Relaxed structures: C10H4F2O2S

Hydrostatic pressure was applied to C10H4F2O2S. The atoms and the lattice relaxed at each pressure.

C10H4F2O2S (Pnma), at 1.5 GPa, relaxed in HSE06+D3 (VASP):
{"group": "Pnma", "cell": {"a": 19.658, "b": 11.233, "c": 3.577}, "sites": [["C", "8d", 0.0087, 0.1883, 0.3037], ["C", "8d", 0.065, 0.1291, 0.1733], ["C", "8d", 0.1217, 0.1882, 0.0381], ["C", "8d", 0.2082, 0.6398, 0.2094], ["C", "8d", 0.2312, 0.1871, 0.8119], ["F", "8d", 0.0669, 0.0091, 0.1721], ["H", "8d", 0.0344, 0.6384, 0.5951], ["H", "8d", 0.1945, 0.5475, 0.1838], ["O", "8d", 0.1748, 0.122, 0.9066], ["S", "4c", 0.1519, 0.75, 0.1115]]}

C10H4F2O2S (Pnma), at 1.5 GPa, relaxed in rVV10 (our DFT code):
{"group": "Pnma", "cell": {"a": 19.629, "b": 11.254, "c": 3.515}, "sites": [["C", "8d", 0.0072, 0.1879, 0.3075], ["C", "8d", 0.0642, 0.1285, 0.1749], ["C", "8d", 0.1215, 0.1878, 0.0373], ["C", "8d", 0.2064, 0.6386, 0.2045], ["C", "8d", 0.2325, 0.1869, 0.8063], ["F", "8d", 0.0661, 0.0068, 0.1715], ["H", "8d", 0.0365, 0.6379, 0.5914], ["H", "8d", 0.1925, 0.5459, 0.1779], ["O", "8d", 0.1751, 0.1205, 0.9], ["S", "4c", 0.1487, 0.75, 0.1053]]}

C10H4F2O2S (Pnma), at 1.5 GPa, relaxed in r2SCAN+D3(BJ) (our DFT code):
{"group": "Pnma", "cell": {"a": 19.555, "b": 11.241, "c": 3.515}, "sites": [["C", "8d", 0.0074, 0.1882, 0.3029], ["C", "8d", 0.0642, 0.1289, 0.1702], ["C", "8d", 0.1213, 0.1881, 0.033], ["C", "8d", 0.2073, 0.6393, 0.2036], ["C", "8d", 0.2315, 0.1871, 0.8043], ["F", "8d", 0.0663, 0.0091, 0.167], ["H", "8d", 0.0361, 0.6385, 0.5953], ["H", "8d", 0.1934, 0.5471, 0.1786], ["O", "8d", 0.1746, 0.1215, 0.8974], ["S", "4c", 0.15, 0.75, 0.1058]]}

C10H4F2O2S (Pnma), at 1.5 GPa, relaxed in r2SCAN+rVV10 (our DFT code):
{"group": "Pnma", "cell": {"a": 19.499, "b": 11.234, "c": 3.49}, "sites": [["C", "8d", 0.0071, 0.1881, 0.3058], ["C", "8d", 0.064, 0.1289, 0.1713], ["C", "8d", 0.1213, 0.1881, 0.0323], ["C", "8d", 0.2071, 0.6392, 0.1993], ["C", "8d", 0.2315, 0.1871, 0.8006], ["F", "8d", 0.0661, 0.0089, 0.1673], ["H", "8d", 0.0365, 0.6383, 0.5913], ["H", "8d", 0.1932, 0.5468, 0.1746], ["O", "8d", 0.1745, 0.1213, 0.8942], ["S", "4c", 0.1498, 0.75, 0.1006]]}

C10H4F2O2S (Pnma), at 3 GPa, relaxed in HSE06+D3 (VASP):
{"group": "Pnma", "cell": {"a": 19.456, "b": 11.1, "c": 3.453}, "sites": [["C", "8d", 0.0074, 0.1877, 0.3043], ["C", "8d", 0.0643, 0.1279, 0.1701], ["C", "8d", 0.1215, 0.1875, 0.0305], ["C", "8d", 0.2061, 0.6386, 0.2051], ["C", "8d", 0.2323, 0.1864, 0.8032], ["F", "8d", 0.0665, 0.0065, 0.1685], ["H", "8d", 0.0362, 0.6374, 0.5919], ["H", "8d", 0.1923, 0.5452, 0.1802], ["O", "8d", 0.175, 0.1206, 0.8936], ["S", "4c", 0.1489, 0.75, 0.1109]]}

C10H4F2O2S (Pnma), at 3 GPa, relaxed in rVV10 (our DFT code):
{"group": "Pnma", "cell": {"a": 19.475, "b": 11.128, "c": 3.418}, "sites": [["C", "8d", 0.0062, 0.1873, 0.3064], ["C", "8d", 0.0636, 0.1274, 0.1711], ["C", "8d", 0.1213, 0.1872, 0.0296], ["C", "8d", 0.2048, 0.6375, 0.2004], ["C", "8d", 0.2333, 0.1863, 0.7978], ["F", "8d", 0.0658, 0.0044, 0.1671], ["H", "8d", 0.038, 0.6369, 0.5916], ["H", "8d", 0.1909, 0.5438, 0.1744], ["O", "8d", 0.1752, 0.1193, 0.8872], ["S", "4c", 0.1465, 0.75, 0.1039]]}

C10H4F2O2S (Pnma), at 3 GPa, relaxed in r2SCAN+D3(BJ) (our DFT code):
{"group": "Pnma", "cell": {"a": 19.368, "b": 11.093, "c": 3.414}, "sites": [["C", "8d", 0.0062, 0.1875, 0.3045], ["C", "8d", 0.0635, 0.1275, 0.1686], ["C", "8d", 0.1211, 0.1874, 0.0271], ["C", "8d", 0.2057, 0.638, 0.2005], ["C", "8d", 0.2323, 0.1864, 0.7969], ["F", "8d", 0.0657, 0.0061, 0.1644], ["H", "8d", 0.0378, 0.6373, 0.5922], ["H", "8d", 0.1917, 0.5446, 0.1763], ["O", "8d", 0.1746, 0.12, 0.8858], ["S", "4c", 0.1477, 0.75, 0.1058]]}

C10H4F2O2S (Pnma), at 3 GPa, relaxed in r2SCAN+rVV10 (our DFT code):
{"group": "Pnma", "cell": {"a": 19.343, "b": 11.082, "c": 3.393}, "sites": [["C", "8d", 0.006, 0.1874, 0.3052], ["C", "8d", 0.0633, 0.1275, 0.1681], ["C", "8d", 0.121, 0.1873, 0.0254], ["C", "8d", 0.2056, 0.6378, 0.198], ["C", "8d", 0.2322, 0.1863, 0.794], ["F", "8d", 0.0657, 0.0059, 0.1634], ["H", "8d", 0.0381, 0.6371, 0.5908], ["H", "8d", 0.1916, 0.5442, 0.1742], ["O", "8d", 0.1744, 0.1197, 0.8825], ["S", "4c", 0.1475, 0.75, 0.1038]]}

C10H4F2O2S (Pnma), at 6 GPa, relaxed in HSE06+D3 (VASP):
{"group": "Pnma", "cell": {"a": 19.206, "b": 10.889, "c": 3.31}, "sites": [["C", "8d", 0.0062, 0.1866, 0.3031], ["C", "8d", 0.0637, 0.126, 0.1632], ["C", "8d", 0.1214, 0.1865, 0.0161], ["C", "8d", 0.2032, 0.6367, 0.2031], ["C", "8d", 0.2339, 0.1853, 0.7906], ["F", "8d", 0.0661, 0.0024, 0.1611], ["H", "8d", 0.0381, 0.6357, 0.59], ["H", "8d", 0.1894, 0.5416, 0.1807], ["O", "8d", 0.1752, 0.1183, 0.8709], ["S", "4c", 0.1451, 0.75, 0.1155]]}

C10H4F2O2S (Pnma), at 6 GPa, relaxed in rVV10 (our DFT code):
{"group": "Pnma", "cell": {"a": 19.336, "b": 10.849, "c": 3.295}, "sites": [["C", "8d", 0.0061, 0.1859, 0.2986], ["C", "8d", 0.0636, 0.1247, 0.1556], ["C", "8d", 0.1213, 0.1857, 0.0048], ["C", "8d", 0.2021, 0.6347, 0.2132], ["C", "8d", 0.2346, 0.1847, 0.7855], ["F", "8d", 0.0662, 0.5012, 0.1533], ["H", "8d", 0.0382, 0.6346, 0.593], ["H", "8d", 0.188, 0.5388, 0.1946], ["O", "8d", 0.175, 0.1163, 0.852], ["S", "4c", 0.1426, 0.75, 0.1352]]}

C10H4F2O2S (Pnma), at 6 GPa, relaxed in r2SCAN+D3(BJ) (our DFT code):
{"group": "Pnma", "cell": {"a": 19.178, "b": 10.853, "c": 3.285}, "sites": [["C", "8d", 0.0055, 0.1863, 0.3008], ["C", "8d", 0.0632, 0.1253, 0.1586], ["C", "8d", 0.121, 0.1862, 0.01], ["C", "8d", 0.2029, 0.6357, 0.2064], ["C", "8d", 0.2338, 0.1851, 0.786], ["F", "8d", 0.0658, 0.0014, 0.1543], ["H", "8d", 0.0389, 0.6355, 0.5921], ["H", "8d", 0.1888, 0.5404, 0.1871], ["O", "8d", 0.1747, 0.1175, 0.8599], ["S", "4c", 0.1439, 0.75, 0.1238]]}

C10H4F2O2S (Pnma), at 6 GPa, relaxed in r2SCAN+rVV10 (our DFT code):
{"group": "Pnma", "cell": {"a": 19.153, "b": 10.846, "c": 3.272}, "sites": [["C", "8d", 0.0053, 0.1862, 0.3014], ["C", "8d", 0.063, 0.1253, 0.1578], ["C", "8d", 0.1209, 0.1862, 0.0075], ["C", "8d", 0.2029, 0.6355, 0.2033], ["C", "8d", 0.2336, 0.1851, 0.7818], ["F", "8d", 0.0658, 0.0012, 0.1532], ["H", "8d", 0.0392, 0.6353, 0.5905], ["H", "8d", 0.1888, 0.54, 0.1845], ["O", "8d", 0.1744, 0.1172, 0.8552], ["S", "4c", 0.1439, 0.75, 0.1202]]}
